Relaxed structures: Al3Sb2P

Films of Al3Sb2P with (100) faces were cut to different thicknesses. Each has the bulk's composition, and bare surfaces. Indices refer to the conventional cell of the ordered crystal (I-4m2). The in-plane lattice was held at the bulk's, and all atoms relaxed.

The (100) surface of Al3Sb2P (I-4m2), 4.2 Å film, relaxed in PBE (VASP):
12
Lattice="4.2341 0 0 0 17.9337 0 0 0 15.1199" pbc="T T F"
Sb 0 7.472 5.613
Sb 0 0.94 6.052
Al 2.117 6.266 6.652
Al 0 3.312 7.203
P 0 13.253 7.304
Al 2.117 0.141 7.436
Al 0 9.108 7.684
P 2.117 4.286 7.816
Al 2.117 12.279 7.917
Al 0 15.233 8.468
Sb 2.117 9.907 9.068
Sb 2.117 16.439 9.507

The (100) surface of Al3Sb2P (I-4m2), 6.4 Å film, relaxed in PBE (VASP):
18
Lattice="4.2341 0 0 0 17.9337 0 0 0 17.2398" pbc="T T F"
Sb 0 1.724 6.162
Sb 0 7.328 6.158
P 0 13.43 6.485
Al 2.117 0.338 6.915
Al 2.117 5.996 7.006
Al 2.117 12.343 6.956
Al 0 2.938 8.62
P 2.117 4.256 8.62
Al 0 8.538 8.62
Sb 2.117 10.222 8.62
Al 0 14.519 8.62
Sb 2.117 16.194 8.62
Al 2.117 5.996 10.234
Al 2.117 0.338 10.325
Al 2.117 12.343 10.284
P 0 13.43 10.754
Sb 0 1.724 11.077
Sb 0 7.328 11.082

The (100) surface of Al3Sb2P (I-4m2), 8.5 Å film, relaxed in PBE (VASP):
24
Lattice="4.2341 0 0 0 17.9337 0 0 0 19.3597" pbc="T T F"
Sb 0 7.09 6.164
Sb 0 1.88 6.278
P 0 13.501 6.353
Al 2.117 12.448 6.872
Al 2.117 0.515 7.08
Al 2.117 5.955 7.286
Al 0 8.672 8.35
Al 0 14.657 8.416
Sb 2.117 10.314 8.45
Sb 2.117 16.29 8.634
Al 0 3.017 8.737
P 2.117 4.296 8.958
P 0 13.262 10.402
Al 2.117 11.983 10.622
Sb 0 7.323 10.726
Sb 0 1.348 10.909
Al 2.117 5.69 10.943
Al 2.117 17.639 11.01
Al 0 14.922 12.074
Al 0 9.481 12.279
Al 0 3.481 12.488
P 2.117 4.535 13.007
Sb 2.117 10.847 13.081
Sb 2.117 16.057 13.195

The (100) surface of Al3Sb2P (I-4m2), 10.6 Å film, relaxed in PBE (VASP):
30
Lattice="4.2341 0 0 0 17.9337 0 0 0 21.4797" pbc="T T F"
Sb 0 1.759 6.137
Sb 0 7.319 6.154
P 0 13.53 6.575
Al 2.117 0.426 6.981
Al 2.117 12.473 7.019
Al 2.117 6.118 7.19
Al 0 3.061 8.511
Al 0 8.722 8.466
Sb 2.117 10.349 8.577
Sb 2.117 16.256 8.603
P 2.117 4.321 8.715
Al 0 14.628 8.677
Sb 0 1.551 10.74
Al 2.117 5.618 10.74
Sb 0 7.259 10.74
Al 2.117 12.004 10.74
P 0 13.327 10.74
Al 2.117 17.873 10.74
P 2.117 4.321 12.765
Al 0 14.628 12.803
Sb 2.117 10.349 12.902
Sb 2.117 16.256 12.876
Al 0 3.061 12.968
Al 0 8.722 13.014
Al 2.117 6.118 14.29
Al 2.117 0.426 14.499
Al 2.117 12.473 14.461
P 0 13.53 14.905
Sb 0 1.759 15.343
Sb 0 7.319 15.326
